Relaxed structures: Ca2SeTe

Biaxial strain was applied to Ca2SeTe in the (10-10) plane. Positive strain is tensile. Indices refer to the conventional cell of the ordered crystal (R-3m). On the cubic axes of the simpler crystal in which Se and Te aren't told apart, (10-10) is of the type {211}. The atoms and the rest of the lattice relaxed, so that the only stress is the imposed one.

Ca2SeTe (R-3m), -1% biaxial strain in the (10-10) plane, relaxed in PBE (VASP):
{"group": "C2/m", "cell": {"a": 7.612, "b": 4.321, "c": 7.52, "beta": 109.51}, "sites": [["Ca", "4i", 0.244, 0.5, 0.2337], ["Se", "2a", 0, 0, 0], ["Te", "2d", 0, 0.5, 0.5]]}

Ca2SeTe (R-3m), -2% biaxial strain in the (10-10) plane, relaxed in PBE (VASP):
{"group": "C2/m", "cell": {"a": 7.666, "b": 4.277, "c": 7.45, "beta": 109.63}, "sites": [["Ca", "4i", 0.2434, 0.5, 0.2335], ["Se", "2a", 0, 0, 0], ["Te", "2d", 0, 0.5, 0.5]]}

Ca2SeTe (R-3m), -3% biaxial strain in the (10-10) plane, relaxed in PBE (VASP):
{"group": "C2/m", "cell": {"a": 7.721, "b": 4.234, "c": 7.379, "beta": 109.75}, "sites": [["Ca", "4i", 0.2428, 0.5, 0.2334], ["Se", "2a", 0, 0, 0], ["Te", "2d", 0, 0.5, 0.5]]}

Ca2SeTe (R-3m), -3% biaxial strain in the (10-10) plane, other dimensions held, relaxed in PBE (VASP):
{"group": "C2/m", "cell": {"a": 7.56, "b": 4.234, "c": 7.388, "beta": 109.94}, "sites": [["Ca", "4i", 0.2434, 0.5, 0.2332], ["Se", "2a", 0, 0, 0], ["Te", "2d", 0, 0.5, 0.5]]}
